Relaxed structures: Fe3CoPd4

In Fe3CoPd4, every Pd atom was replaced by Ni or Pt. Each began in the structure of Fe3CoPd4, and the atoms and the lattice relaxed within its symmetry.

Fe3CoPt4 (C2/m), spin-polarized, relaxed in PBEsol (VASP):
{"group": "C2/m", "cell": {"a": 8.329, "b": 3.788, "c": 7.575, "beta": 117.06}, "sites": [["Co", "2c", 0, 0, 0.5], ["Fe", "2a", 0, 0, 0], ["Fe", "4i", 0.0011, 0.5, 0.7469], ["Pt", "4i", 0.2493, 0, 0.3754], ["Pt", "4i", 0.2499, 0.5, 0.1257]]}

Fe3CoNi4 (C2/m), held on the lattice of Fe3CoPd4, spin-polarized, relaxed in PBEsol (VASP):
{"group": "C2/m", "cell": {"a": 8.322, "b": 3.748, "c": 7.502, "beta": 116.81}, "sites": [["Co", "2c", 0, 0, 0.5], ["Fe", "2a", 0, 0, 0], ["Fe", "4i", 0.0025, 0.5, 0.7427], ["Ni", "4i", 0.2485, 0, 0.3764], ["Ni", "4i", 0.249, 0.5, 0.1268]]}
